Relaxed structures: CaCuAl

In CaCuAl, one Al atom in 9 was replaced by Zn or Ga. All runs used one cell of 27 atoms, in which the atoms and the lattice relaxed.

CaCuAl (P31m), relaxed in r2SCAN (VASP):
{"group": "P31m", "cell": {"a": 7.022, "c": 4.175}, "sites": [["Al", "3c", 0, 0.7709, 0.4998], ["Ca", "3c", 0, 0.4157, 0.0002], ["Cu", "1a", 0, 0, 0.9997], ["Cu", "2b", "1/3", "2/3", 0.5002]]}

CaCuAl (P31m), relaxed in PBEsol (VASP):
{"group": "P31m", "cell": {"a": 6.953, "c": 4.154}, "sites": [["Al", "3c", 0, 0.232, 0.5002], ["Ca", "3c", 0, 0.5843, 0.9997], ["Cu", "1a", 0, 0, 0.0004], ["Cu", "2b", "1/3", "2/3", 0.4999]]}

Zn substituting for Al in CaCuAl (P31m), 1 in 9, relaxed in r2SCAN (VASP):
27
Lattice="-7.0201 0 -4.1839 3.5104 6.0595 -4.1846 3.5104 -6.0595 -4.1846" pbc="T T T"
Al -1.604 0 -10.47
Al 0.809 -1.398 -10.447
Al 0.809 1.398 -10.447
Ca -1.47 -2.52 -8.387
Cu 0.001 0 -8.375
Ca 2.931 0 -8.394
Ca -1.47 2.52 -8.387
Cu -0.06 -3.97 -6.266
Cu -3.499 -2.015 -6.274
Cu 3.499 -2.041 -6.289
Al 0.811 -1.393 -6.294
Al -1.602 0 -6.281
Al 0.811 1.393 -6.294
Cu -3.499 2.015 -6.274
Cu 3.499 2.041 -6.289
Cu -0.06 3.97 -6.266
Ca 2.046 -3.555 -4.192
Ca -1.464 -2.481 -4.155
Cu -6.971 0 -4.167
Cu 0.053 0 -4.204
Ca 2.925 0 -4.194
Ca -1.464 2.481 -4.155
Ca 2.046 3.555 -4.192
Ca -4.083 0 -4.146
Al 0.808 -1.372 -2.092
Zn -1.622 0 -2.075
Al 0.808 1.372 -2.092

Zn substituting for Al in CaCuAl (P31m), 1 in 9, relaxed in PBEsol (VASP):
27
Lattice="-6.9537 0 -4.1543 3.4772 6.0082 -4.1549 3.4772 -6.0082 -4.1549" pbc="T T T"
Al 0.807 -1.404 -10.372
Al -1.614 0 -10.392
Al 0.807 1.404 -10.372
Ca -1.455 -2.502 -8.32
Cu 0 0 -8.313
Ca 2.905 0 -8.333
Ca -1.455 2.502 -8.32
Cu -0.044 -3.96 -6.224
Cu -3.472 -2 -6.23
Cu 3.474 -2.012 -6.241
Al 0.815 -1.399 -6.249
Al -1.608 0 -6.236
Al 0.815 1.399 -6.249
Cu -3.472 2 -6.23
Cu 3.474 2.012 -6.241
Cu -0.044 3.96 -6.224
Ca 2.028 -3.523 -4.164
Cu 0.043 0 -4.174
Ca 2.896 0 -4.16
Ca 2.028 3.523 -4.164
Ca -1.447 -2.467 -4.132
Cu -6.911 0 -4.136
Ca -4.046 0 -4.124
Ca -1.447 2.467 -4.132
Al 0.806 -1.378 -2.078
Zn -1.632 0 -2.071
Al 0.806 1.378 -2.078

Ga substituting for Al in CaCuAl (P31m), 1 in 9, relaxed in r2SCAN (VASP):
27
Lattice="-7.0183 0 -4.1707 3.509 6.0743 -4.1704 3.509 -6.0743 -4.1704" pbc="T T T"
Al 0.806 -1.4 -10.423
Al -1.599 0 -10.431
Al 0.806 1.4 -10.423
Ca -1.469 -2.521 -8.353
Ca 2.939 0 -8.369
Ca -1.469 2.521 -8.353
Cu 0.004 0 -8.344
Cu -3.506 -2.02 -6.252
Cu 3.512 -2.021 -6.269
Al 0.804 -1.39 -6.261
Al -1.61 0 -6.26
Al 0.804 1.39 -6.261
Cu -3.506 2.02 -6.252
Cu 3.512 2.021 -6.269
Cu -0.057 -3.981 -6.245
Cu -0.057 3.981 -6.245
Ca 2.049 -3.563 -4.188
Cu -6.99 0 -4.164
Cu 0.016 0 -4.181
Ca 2.922 0 -4.177
Ca 2.049 3.563 -4.188
Ca -1.467 -2.499 -4.138
Ca -4.072 0 -4.132
Ca -1.467 2.499 -4.138
Al 0.816 -1.384 -2.086
Ga -1.608 0 -2.08
Al 0.816 1.384 -2.086

Ga substituting for Al in CaCuAl (P31m), 1 in 9, relaxed in PBEsol (VASP):
27
Lattice="-6.9463 0 -4.1492 3.4732 6.014 -4.1492 3.4732 -6.014 -4.1492" pbc="T T T"
Al 0.807 -1.401 -10.371
Al -1.606 0 -10.373
Al 0.807 1.401 -10.371
Ca -1.45 -2.5 -8.305
Cu 0.004 0 -8.301
Ca 2.908 0 -8.319
Ca -1.45 2.5 -8.305
Cu -0.033 -3.971 -6.216
Cu -3.471 -2.003 -6.223
Cu 3.475 -2.004 -6.23
Al 0.807 -1.395 -6.228
Al -1.612 0 -6.231
Al 0.807 1.395 -6.228
Cu -3.471 2.003 -6.223
Cu 3.475 2.004 -6.23
Cu -0.033 3.971 -6.216
Ca 2.028 -3.526 -4.162
Cu 0.008 0 -4.158
Ca 2.89 0 -4.153
Ca 2.028 3.526 -4.162
Ca -1.449 -2.481 -4.127
Cu -6.928 0 -4.144
Ca -4.034 0 -4.122
Ca -1.449 2.481 -4.127
Al 0.809 -1.388 -2.076
Ga -1.624 0 -2.071
Al 0.809 1.388 -2.076
